Computed properties of MgSn5O6 (Cm)

The starting structure is that of SnO (P4/nmm), with 1/6 of the Sn replaced by Mg in one ordered arrangement.

Our DFT code relaxed the cell in PBE+D3(BJ), with our DFT code's soft PAW datasets, plane waves to 420 eV, Gaussian smearing of 0.02 eV. That geometry also served for the hybrid HSE03 (VASP) and r2SCAN+rVV10 (our DFT code).

Computing times, on virtual CPUs of a shared Intel Xeon (Granite Rapids) server
Method | k-points | One run
PBE+D3(BJ) (our DFT code) | 5×5×3 | 1.9 min on 1 CPU
r2SCAN+rVV10 (our DFT code) | 5×5×3 | 69 s on 1 CPU
HSE03 (VASP) | 3×3×2 | not given
One run is the wall time to compute the 12-atom cell from scratch, at fixed geometry with those k-points, plus any analysis of its bands, orbitals and charges, which differs between methods.

The HSE03 k-mesh misses a band edge, which was reached by a step of 0.34 eV along the PBE+D3(BJ) bands.

The crystal is monoclinic, Cm (No. 8), with a = 10.834 Å, b = 5.431 Å, c = 7.182 Å, β = 100.9°. Its sites are O 4b (0.0898, 0.249, 0.661), 4b (0.2524, 0.251, 0.995), 4b (0.4179, 0.251, 0.334); Mg 2a (0.3734, 0, 0.127); Sn 2a (0.7570, 0, 0.752), 2a (0.4250, 0, 0.583), 2a (0.0816, 0, 0.409), 2a (0.7534, 0, 0.244), 2a (0.0893, 0, 0.905). Mg has 4 O at 2.00 to 2.01 Å; Sn has 4 O at 2.21 to 2.26 Å.

Property | Method and value
Band gap (eV) | PBE+D3(BJ) gives 0.76, HSE03 gives 1.16, r2SCAN+rVV10 gives 0.94
Formation energy (eV/atom) | PBE+D3(BJ) gives −1.491
Volume per atom (Å³) | PBE+D3(BJ) gives 17.29
Harmonic-mean electron mass (m_e) | PBE+D3(BJ) gives 0.320, r2SCAN+rVV10 gives 0.319
Harmonic-mean hole mass (m_e) | PBE+D3(BJ) gives 0.88, r2SCAN+rVV10 gives 0.82
Highest TO phonon at Γ (cm⁻¹) | PBE+D3(BJ) gives 561

In PBE+D3(BJ) the gap is indirect; the valence edge is mainly Sn s and O p; the conduction edge is mainly Sn p.

At 0 K, PBE+D3(BJ) finds it unstable against strain.